Relaxed structures: InAlPAs

In InAlPAs, one As atom in 9 was replaced by C or Si. All runs used one cell of 36 atoms, in which the atoms and the lattice relaxed.

C substituting for As in InAlPAs (P3m1), 1 in 9, relaxed in PBE (GPAW):
{"group": "R3m", "cell": {"a": 12.16, "c": 20.234}, "sites": [["Al", "3a", 0, 0, 0.1856], ["Al", "3a", 0, 0, 0.4956], ["Al", "3a", 0, 0, 0.8296], ["Al", "18c", 0.0007, 0.3312, 0.4965], ["As", "3a", 0, 0, 0.6175], ["As", "3a", 0, 0, 0.9518], ["As", "18c", 0.0006, 0.3307, 0.2857], ["C", "3a", 0, 0, 0.2846], ["In", "9b", 0.0959, 0.1917, 0.3286], ["In", "9b", 0.1105, 0.2209, 0.0078], ["In", "9b", 0.111, 0.5555, 0.3383], ["P", "9b", 0.109, 0.2181, 0.1347], ["P", "9b", 0.1098, 0.2196, 0.4584], ["P", "9b", 0.1107, 0.5553, 0.4642]]}
